Relaxed structures: MgAg3ZnGa

One point defect at a time was put into MgAg3ZnGa: Ga-on-Zn antisite; Ag-on-Zn antisite; Zn-on-Ga antisite. The perfect cell has 36 atoms. Its lattice was held, and the atoms relaxed.

MgAg3ZnGa (P21/m), relaxed in r2SCAN:
{"group": "P2_1/m", "cell": {"a": 7.722, "b": 2.937, "c": 9.306, "beta": 104.88}, "sites": [["Ag", "2e", 0.1447, 0.75, 0.1022], ["Ag", "2e", 0.2138, 0.25, 0.8532], ["Ag", "2e", 0.2837, 0.75, 0.608], ["Ga", "2e", 0.4062, 0.75, 0.3611], ["Mg", "2e", 0.0679, 0.25, 0.3564], ["Zn", "2e", 0.4664, 0.25, 0.1169]]}

MgAg3ZnGa (P21/m), relaxed in PBEsol:
{"group": "P2_1/m", "cell": {"a": 7.659, "b": 2.919, "c": 9.24, "beta": 105.19}, "sites": [["Ag", "2e", 0.1455, 0.75, 0.1009], ["Ag", "2e", 0.2152, 0.25, 0.853], ["Ag", "2e", 0.2827, 0.75, 0.6071], ["Ga", "2e", 0.4075, 0.75, 0.3614], ["Mg", "2e", 0.0675, 0.25, 0.3533], ["Zn", "2e", 0.4661, 0.25, 0.1174]]}

MgAg3ZnGa (P21/m), relaxed in r2SCAN+D3(BJ)-ATM:
{"group": "P2_1/m", "cell": {"a": 7.687, "b": 2.921, "c": 9.267, "beta": 104.85}, "sites": [["Ag", "2e", 0.1448, 0.75, 0.1025], ["Ag", "2e", 0.2138, 0.25, 0.8533], ["Ag", "2e", 0.283, 0.75, 0.6076], ["Ga", "2e", 0.4063, 0.75, 0.3612], ["Mg", "2e", 0.068, 0.25, 0.3563], ["Zn", "2e", 0.4664, 0.25, 0.1171]]}

A neutral Ga-on-Zn antisite in MgAg3ZnGa (P21/m), 36-atom cell, relaxed in r2SCAN:
36
Lattice="7.722 0 0.0414 0 8.8103 0 -2.4384 0 8.9807" pbc="T T T"
Ag 0.859 0.732 0.931
Ag 0.859 3.673 0.931
Ag 0.87 6.608 0.921
Ga 3.312 2.203 1.055
Zn 3.315 5.162 1.067
Zn 3.315 8.053 1.067
Ag 5.717 0.73 1.35
Ag 5.717 3.675 1.35
Ag 5.716 6.608 1.351
Mg -0.347 2.203 3.213
Mg -0.349 5.139 3.203
Mg -0.349 8.076 3.203
Ga 2.246 0.71 3.29
Ga 2.246 3.695 3.29
Ga 2.253 6.608 3.263
Ag 4.582 5.141 3.549
Ag 4.582 8.074 3.549
Ag 4.572 2.203 3.551
Ag 0.699 0.73 5.485
Ag 0.699 3.675 5.485
Ag 0.701 6.608 5.469
Mg 5.622 0.734 5.821
Ga 3.024 2.203 5.754
Mg 5.622 3.671 5.821
Ga 3.034 5.157 5.752
Mg 5.634 6.608 5.822
Ga 3.034 8.059 5.752
Ag -0.438 2.203 7.664
Ag -0.429 5.142 7.673
Ag -0.429 8.074 7.673
Zn 1.993 0.693 7.928
Zn 1.993 3.712 7.928
Zn 1.973 6.608 7.951
Ag 4.409 2.203 8.093
Ag 4.422 5.141 8.099
Ag 4.422 8.075 8.099

A neutral Ga-on-Zn antisite in MgAg3ZnGa (P21/m), 36-atom cell, relaxed in PBEsol:
36
Lattice="7.6589 0 0.0192 0 8.7558 0 -2.4439 0 8.9107" pbc="T T T"
Ag 0.859 0.727 0.91
Ag 0.859 3.651 0.91
Ag 0.867 6.567 0.902
Ga 3.279 2.189 1.041
Zn 3.282 5.131 1.054
Zn 3.282 8.003 1.054
Ag 5.656 0.725 1.322
Ag 5.656 3.653 1.322
Ag 5.656 6.567 1.324
Mg -0.349 2.189 3.158
Mg -0.351 5.108 3.153
Ga 2.235 6.567 3.234
Mg -0.351 8.026 3.153
Ga 2.228 0.708 3.257
Ga 2.228 3.67 3.257
Ag 4.53 2.189 3.514
Ag 4.539 5.109 3.511
Ag 4.539 8.025 3.511
Ag 0.672 0.726 5.427
Ag 0.672 3.652 5.427
Ag 0.675 6.567 5.415
Ga 2.975 2.189 5.695
Ga 2.983 5.122 5.692
Ga 2.983 8.012 5.692
Mg 5.556 0.73 5.78
Mg 5.556 3.648 5.78
Mg 5.567 6.567 5.779
Ag -0.443 2.189 7.599
Ag -0.438 5.109 7.608
Ag -0.438 8.024 7.608
Zn 1.956 0.692 7.85
Zn 1.956 3.685 7.85
Zn 1.937 6.567 7.873
Ag 4.345 2.189 8.023
Ag 4.355 5.11 8.026
Ag 4.355 8.024 8.026

A neutral Ag-on-Zn antisite in MgAg3ZnGa (P21/m), 36-atom cell, relaxed in r2SCAN:
36
Lattice="7.722 0 0.0414 0 8.8103 0 -2.4384 0 8.9807" pbc="T T T"
Ag 0.843 0.714 0.908
Ag 0.843 3.691 0.908
Ag 0.865 6.608 0.932
Ag 3.321 2.203 1.07
Zn 3.323 5.143 1.072
Zn 3.323 8.072 1.072
Ag 5.717 6.608 1.349
Ag 5.751 0.713 1.372
Ag 5.751 3.692 1.372
Mg -0.323 2.203 3.196
Mg -0.344 5.144 3.217
Mg -0.344 8.072 3.217
Ga 2.257 0.731 3.251
Ga 2.257 3.674 3.251
Ga 2.248 6.608 3.269
Ag 4.57 5.136 3.545
Ag 4.57 8.08 3.545
Ag 4.611 2.203 3.608
Ag 0.715 0.731 5.459
Ag 0.715 3.674 5.459
Ag 0.703 6.608 5.489
Mg 5.621 0.727 5.823
Ga 3.016 2.203 5.772
Mg 5.621 3.678 5.823
Ga 3.026 5.151 5.759
Mg 5.633 6.608 5.813
Ga 3.026 8.064 5.759
Ag -0.485 2.203 7.606
Ag -0.422 5.132 7.678
Ag -0.422 8.083 7.678
Zn 1.967 0.731 7.944
Zn 1.967 3.674 7.944
Zn 1.97 6.608 7.958
Ag 4.383 2.203 8.111
Ag 4.418 5.149 8.085
Ag 4.418 8.067 8.085

A neutral Ag-on-Zn antisite in MgAg3ZnGa (P21/m), 36-atom cell, relaxed in PBEsol:
36
Lattice="7.6589 0 0.0192 0 8.7558 0 -2.4439 0 8.9107" pbc="T T T"
Ag 0.839 0.71 0.883
Ag 0.839 3.668 0.883
Ag 0.866 6.567 0.906
Ag 3.283 2.189 1.067
Zn 3.291 5.103 1.055
Zn 3.291 8.031 1.055
Ag 5.691 0.71 1.346
Ag 5.691 3.668 1.346
Ag 5.655 6.567 1.325
Mg -0.323 2.189 3.141
Ga 2.241 0.729 3.214
Ga 2.241 3.649 3.214
Mg -0.343 5.112 3.162
Ga 2.233 6.567 3.23
Mg -0.343 8.022 3.162
Ag 4.529 5.105 3.511
Ag 4.529 8.029 3.511
Ag 4.572 2.189 3.572
Ag 0.69 0.728 5.403
Ag 0.69 3.65 5.403
Ag 0.681 6.567 5.429
Ga 2.968 2.189 5.71
Ga 2.975 5.115 5.701
Ga 2.975 8.019 5.701
Mg 5.555 0.722 5.785
Mg 5.555 3.656 5.785
Mg 5.566 6.567 5.774
Ag -0.49 2.189 7.546
Ag -0.431 5.102 7.607
Ag -0.431 8.032 7.607
Zn 1.926 0.735 7.877
Zn 1.926 3.643 7.877
Zn 1.931 6.567 7.881
Ag 4.316 2.189 8.037
Ag 4.346 5.117 8.016
Ag 4.346 8.017 8.016

A neutral Zn-on-Ga antisite in MgAg3ZnGa (P21/m), 36-atom cell, relaxed in r2SCAN:
36
Lattice="7.722 0 0.0414 0 8.8103 0 -2.4384 0 8.9807" pbc="T T T"
Ag 0.871 0.736 0.933
Ag 0.871 3.669 0.933
Ag 0.871 6.608 0.926
Zn 3.316 2.203 1.084
Zn 3.313 5.126 1.078
Zn 3.313 8.089 1.078
Ag 5.707 0.738 1.344
Ag 5.707 3.667 1.344
Ag 5.709 6.608 1.344
Mg -0.349 2.203 3.203
Mg -0.339 5.138 3.2
Mg -0.339 8.077 3.2
Ga 2.259 0.752 3.289
Ga 2.259 3.653 3.289
Ga 2.26 6.608 3.263
Ag 4.58 5.14 3.543
Ag 4.58 8.076 3.543
Ag 4.574 2.203 3.566
Ag 0.704 0.74 5.473
Ag 0.704 3.666 5.473
Ag 0.712 6.608 5.479
Ga 3.026 5.119 5.749
Ga 3.026 8.097 5.749
Mg 5.611 0.741 5.824
Zn 3.028 2.203 5.758
Mg 5.611 3.664 5.824
Mg 5.622 6.608 5.82
Ag -0.425 2.203 7.677
Ag -0.429 5.137 7.676
Ag -0.429 8.078 7.676
Zn 1.986 0.76 7.917
Zn 1.986 3.646 7.917
Zn 1.964 6.608 7.945
Ag 4.416 2.203 8.082
Ag 4.414 5.14 8.098
Ag 4.414 8.075 8.098

A neutral Zn-on-Ga antisite in MgAg3ZnGa (P21/m), 36-atom cell, relaxed in PBEsol:
36
Lattice="7.6589 0 0.0192 0 8.7558 0 -2.4439 0 8.9107" pbc="T T T"
Ag 0.871 0.731 0.911
Ag 0.871 3.647 0.911
Ag 0.872 6.567 0.905
Zn 3.282 2.189 1.067
Zn 3.282 5.095 1.062
Zn 3.282 8.039 1.062
Ag 5.647 0.733 1.318
Ag 5.647 3.645 1.318
Ag 5.65 6.567 1.32
Mg -0.351 2.189 3.148
Mg -0.34 5.106 3.147
Mg -0.34 8.027 3.147
Ga 2.242 6.567 3.233
Ga 2.241 0.748 3.258
Ga 2.241 3.63 3.258
Ag 4.534 2.189 3.525
Ag 4.538 5.108 3.508
Ag 4.538 8.026 3.508
Ag 0.674 0.736 5.417
Ag 0.674 3.642 5.417
Ag 0.685 6.567 5.424
Zn 2.979 2.189 5.695
Ga 2.975 5.087 5.691
Ga 2.975 8.047 5.691
Mg 5.54 0.737 5.786
Mg 5.54 3.641 5.786
Mg 5.555 6.567 5.781
Ag -0.435 2.189 7.61
Ag -0.437 5.105 7.608
Ag -0.437 8.029 7.608
Zn 1.951 0.757 7.838
Zn 1.951 3.621 7.838
Zn 1.93 6.567 7.868
Ag 4.35 2.189 8.017
Ag 4.347 5.109 8.03
Ag 4.347 8.025 8.03

A neutral Zn-on-Ga antisite in MgAg3ZnGa (P21/m), 36-atom cell, relaxed in r2SCAN+D3(BJ)-ATM:
36
Lattice="7.687 0 0.0431 0 8.7634 0 -2.4252 0 8.9437" pbc="T T T"
Ag 0.867 0.732 0.932
Ag 0.867 3.649 0.932
Ag 0.868 6.573 0.924
Zn 3.301 2.191 1.081
Zn 3.299 5.099 1.075
Zn 3.299 8.046 1.075
Ag 5.683 0.734 1.34
Ag 5.683 3.647 1.34
Ag 5.686 6.573 1.34
Mg -0.346 2.191 3.19
Mg -0.335 5.111 3.187
Mg -0.335 8.034 3.187
Ga 2.251 0.748 3.276
Ga 2.251 3.634 3.276
Ga 2.251 6.573 3.25
Ag 4.564 5.112 3.534
Ag 4.564 8.033 3.534
Ag 4.559 2.191 3.556
Ag 0.698 0.735 5.448
Ag 0.698 3.647 5.448
Ag 0.706 6.573 5.454
Zn 3.014 2.191 5.735
Ga 3.013 5.091 5.728
Ga 3.013 8.054 5.728
Mg 5.586 0.737 5.802
Mg 5.586 3.645 5.802
Mg 5.597 6.573 5.798
Ag -0.423 2.191 7.645
Ag -0.426 5.11 7.644
Ag -0.426 8.036 7.644
Zn 1.978 0.755 7.885
Zn 1.978 3.627 7.885
Zn 1.956 6.573 7.913
Ag 4.398 2.191 8.048
Ag 4.396 5.113 8.064
Ag 4.396 8.032 8.064
